Relaxed structures: LiCuBr2

Biaxial strain was applied to LiCuBr2 in the (001) plane. Positive strain is tensile. The atoms and the rest of the lattice relaxed, so that the only stress is the imposed one.

LiCuBr2 (P-4m2), relaxed in PBE+D3(BJ) (VASP):
{"group": "P-4m2", "cell": {"a": 4.127, "c": 5.14}, "sites": [["Br", "2g", 0, 0.5, 0.7313], ["Cu", "1a", 0, 0, 0], ["Li", "1b", 0.5, 0.5, 0]]}

LiCuBr2 (P-4m2), -1.5% biaxial strain in the (001) plane, relaxed in PBE+D3(BJ) (VASP):
{"group": "P-4m2", "cell": {"a": 4.065, "c": 5.276}, "sites": [["Br", "2g", 0, 0.5, 0.7317], ["Cu", "1a", 0, 0, 0], ["Li", "1b", 0.5, 0.5, 0]]}

LiCuBr2 (P-4m2), -0.75% biaxial strain in the (001) plane, relaxed in PBE+D3(BJ) (VASP):
{"group": "P-4m2", "cell": {"a": 4.096, "c": 5.208}, "sites": [["Br", "2g", 0, 0.5, 0.7315], ["Cu", "1a", 0, 0, 0], ["Li", "1b", 0.5, 0.5, 0]]}

LiCuBr2 (P-4m2), +0.75% biaxial strain in the (001) plane, relaxed in PBE+D3(BJ) (VASP):
{"group": "P-4m2", "cell": {"a": 4.158, "c": 5.071}, "sites": [["Br", "2g", 0, 0.5, 0.731], ["Cu", "1a", 0, 0, 0], ["Li", "1b", 0.5, 0.5, 0]]}

LiCuBr2 (P-4m2), +1.5% biaxial strain in the (001) plane, relaxed in PBE+D3(BJ) (VASP):
{"group": "P-4m2", "cell": {"a": 4.189, "c": 4.999}, "sites": [["Br", "2g", 0, 0.5, 0.7307], ["Cu", "1a", 0, 0, 0], ["Li", "1b", 0.5, 0.5, 0]]}

LiCuBr2 (P-4m2), +1.5% biaxial strain in the (001) plane, other dimensions held, relaxed in PBE+D3(BJ) (VASP):
{"group": "P-4m2", "cell": {"a": 4.189, "c": 5.14}, "sites": [["Br", "2g", 0, 0.5, 0.736], ["Cu", "1a", 0, 0, 0], ["Li", "1b", 0.5, 0.5, 0]]}
